Relaxed structures: SnWO5

Hydrostatic pressure was applied to SnWO5. The atoms and the lattice relaxed at each pressure.

SnWO5 (Pm), at 5 GPa, relaxed in PBE (GPAW):
{"group": "Pm", "cell": {"a": 3.76, "b": 3.753, "c": 6.595, "beta": 95.14}, "sites": [["O", "1a", 0.2102, 0, 0.8181], ["O", "1a", 0.6473, 0, 0.5018], ["O", "1a", 0.7459, 0, 0.0874], ["O", "1b", 0.1897, 0.5, 0.2952], ["O", "1b", 0.6933, 0.5, 0.7891], ["Sn", "1a", 0.2885, 0, 0.2341], ["W", "1a", 0.725, 0, 0.7743]]}

SnWO5 (Pm), at 10 GPa, relaxed in PBE (GPAW) (doubtful):
{"group": "Pm", "cell": {"a": 3.711, "b": 3.727, "c": 6.446, "beta": 93.28}, "sites": [["O", "1a", 0.2185, 0, 0.817], ["O", "1a", 0.6663, 0, 0.4915], ["O", "1a", 0.7373, 0, 0.0867], ["O", "1b", 0.1769, 0.5, 0.3118], ["O", "1b", 0.7006, 0.5, 0.7846], ["Sn", "1a", 0.2679, 0, 0.2394], ["W", "1a", 0.7325, 0, 0.769]]}

SnWO5 (Pm), at 15 GPa, relaxed in PBE (GPAW):
{"group": "Pm", "cell": {"a": 3.652, "b": 3.714, "c": 6.352, "beta": 91.49}, "sites": [["O", "1a", 0.2254, 0, 0.8208], ["O", "1a", 0.671, 0, 0.4841], ["O", "1a", 0.7262, 0, 0.0859], ["O", "1b", 0.1713, 0.5, 0.3241], ["O", "1b", 0.737, 0.5, 0.7789], ["Sn", "1a", 0.2427, 0, 0.2422], ["W", "1a", 0.7263, 0, 0.7641]]}

SnWO5 (Pm), at 20 GPa, relaxed in PBE (GPAW) (doubtful):
{"group": "Pm", "cell": {"a": 3.634, "b": 3.679, "c": 6.278, "beta": 91.26}, "sites": [["O", "1a", 0.2227, 0, 0.8207], ["O", "1a", 0.6917, 0, 0.4782], ["O", "1a", 0.7279, 0, 0.0851], ["O", "1b", 0.1842, 0.5, 0.3335], ["O", "1b", 0.6953, 0.5, 0.7782], ["Sn", "1a", 0.2421, 0, 0.2431], ["W", "1a", 0.7362, 0, 0.7611]]}
